Computed properties of Al4GeSiO10 (Amm2)

The starting structure is that of Al2SiO5 (Cmcm), with half of the Si replaced by Ge in one ordered arrangement.

How was it computed?
We optimised the atoms and lattice with plane-wave r2SCAN in our DFT code, keeping the symmetry. We then ran the hybrid HSE06 (VASP) on the result. For comparison we relaxed it with PBEsol (our DFT code).

Computing times, on virtual CPUs of a shared Intel Xeon server
Method | k-points | One run
r2SCAN (our DFT code) | 3×8×8 | 3 min on 2 CPUs
PBEsol (our DFT code) | 3×8×8 | 3.6 min on 1 CPU
r2SCAN+D3(BJ) (our DFT code) | 3×8×8 | 4.5 min on 1 CPU
mTASK (VASP) | 3×8×8 | not given
PBE0+SOC (our DFT code) | 2×4×4 | 19 min on 2 CPUs
HSE06 (VASP) | 2×4×4 | not given
HSE06+BSE (VASP) | 2×7×7 | not given
One run is the wall time to compute the 16-atom cell from scratch, at fixed geometry with those k-points, plus any analysis of its bands, orbitals and charges, which differs between methods. The time of a method with +BSE in its name includes its semilocal bands and screening, but not the run whose gap it borrows.

What does the calculation predict?
Property | r2SCAN | HSE06 | PBEsol
Band gap (eV) | 5.25 | 6.42 | 4.37
Formation energy (eV/atom) | −2.898 | n/a | −2.739
Volume per atom (Å³) | 9.52 | n/a | 9.62
Mean static permittivity | 11.5 | n/a | 11.4
Harmonic-mean electron mass (m_e) | 0.598 | n/a | n/a
Harmonic-mean hole mass (m_e) | 2.09 | n/a | n/a

In r2SCAN the gap is direct; the valence edge is mainly O p; the conduction edge is mainly Ge s and O s. Excitons were added by the Bethe-Salpeter equation (HSE06+BSE, in VASP), on PBEsol bands moved rigidly to the gap of HSE06. In tests, such excitons' binding energies lay up to 35% above those of published calculations. The ions are held still. In a polar crystal their screening weakens the real binding, at times severalfold if it is well under 1 eV. The equation's k-mesh and limited bands can put its refractive index 5% off, or 10% near the absorption edge. HSE06's gap is often 1 to 3 eV too narrow in a wide-gap crystal, and about 1 eV in a thin film, which puts the excitons too low by as much, and an index up to 15% too high. In HSE06+BSE, the lowest direct exciton's binding energy is 0.74 eV and the mean refractive index at 589 nm is 1.81. The binding energy counts from the smallest direct gap, and that exciton is dark or weak.

What is known of its stability?
At 0 K, r2SCAN finds no imaginary vibration at the zone centre.

Where are the atoms?
data_Al4GeSiO10
_symmetry_space_group_name_H-M 'Amm2'
_symmetry_Int_Tables_number 38
_cell_length_a 9.267
_cell_length_b 3.553
_cell_length_c 9.257
_cell_angle_alpha 90
_cell_angle_beta 90
_cell_angle_gamma 90
loop_
_atom_site_label
_atom_site_fract_x
_atom_site_fract_y
_atom_site_fract_z
O1 0.1752 0 0.3114
O2 0.3428 0 0.687
O3 0.1389 0 0.05
O4 0.3713 0 0.9455
O5 0 0 0.7539
O6 0.5 0 0.2607
Al1 0.3203 0 0.136
Al2 0.1917 0 0.8631
Si1 0.5 0 0.8161
Ge1 0 0 0.1834

Al has 6 O at 1.80 to 2.15 Å; Si has 6 O at 1.69 to 1.88 Å; Ge has 6 O at 1.78 to 2.01 Å.